ScGaCO (P63mc)

This crystal was modelled from ScAlCO (P63mc) by replacing Al by Ga.

How was it computed?
VASP relaxed the cell in r2SCAN, with PBE PAW potentials (C, O, Sc_sv, Ga_d), a 520 eV cutoff, Gaussian smearing of 0.02 eV. That geometry also served for the hybrid HSE06 (VASP).

Computing times, on virtual CPUs of a shared Intel Xeon server
Method | k-points | One run
r2SCAN (VASP) | 9×9×3 | not given
SCAN (GPAW) | 9×9×3 | 4.5 min on 2 CPUs
MS0 (VASP) | 9×9×3 | not given
HSE06 (VASP) | 5×5×2 | not given
DD-PBE0 (VASP) | 5×5×2 | not given
One run is the wall time to compute the 8-atom cell from scratch, at fixed geometry with those k-points, plus any analysis of its bands, orbitals and charges, which differs between methods. One run of DD-PBE0 (VASP) leaves out the run for its permittivity.

The formation energy's elemental references include diamond-cubic C. A mobility here is the drift mobility that phonons alone allow, with no impurities, defects or alloy disorder; a Hall mobility can be 0.6 to 2 times that. It is from the Boltzmann equation at the r2SCAN geometry, with bands fitted to a separate HSE06 run and spin–orbit coupling added. The phonons and couplings are PBEsol's, as the program for them takes no meta-GGA. The phonons are adjusted to match the speeds of sound and zone-centre vibrations of r2SCAN (VASP), and PBEsol's permittivity is lowered by a rule tuned to measured ones. In tests with r2SCAN the mobility was 0.7 to 1.2 times the highest measured one for the purest crystals (Si, Ge, GaAs and InP). Across 33 crystals this ratio was typically 1.3, as it was with PBEsol, and between 0.8 and 5 in four cases out of five. A change of under about 10% can be numerical.

Where are the atoms?
data_ScGaCO
_symmetry_space_group_name_H-M 'P63mc'
_symmetry_Int_Tables_number 186
_cell_length_a 3.285
_cell_length_b 3.285
_cell_length_c 10.279
_cell_angle_alpha 90
_cell_angle_beta 90
_cell_angle_gamma 120
loop_
_atom_site_label
_atom_site_fract_x
_atom_site_fract_y
_atom_site_fract_z
C1 0.6667 0.3333 0.1374
O1 0 0 0.3992
Ga1 0 0 0.212
Sc1 0.6667 0.3333 0.4993

What is known of its stability?
At 0 K, r2SCAN finds no imaginary vibration at the zone centre.

What does the calculation predict?
Property | r2SCAN | HSE06
Band gap (eV) | 1.55 | 2.21
Formation energy (eV/atom) | −1.597 | n/a
Volume per atom (Å³) | 12.01 | n/a
Electron mobility at 300 K (mean over directions), in cm²/(V s) | 65 | n/a

In r2SCAN the gap is indirect; the conduction edge is mainly Sc d.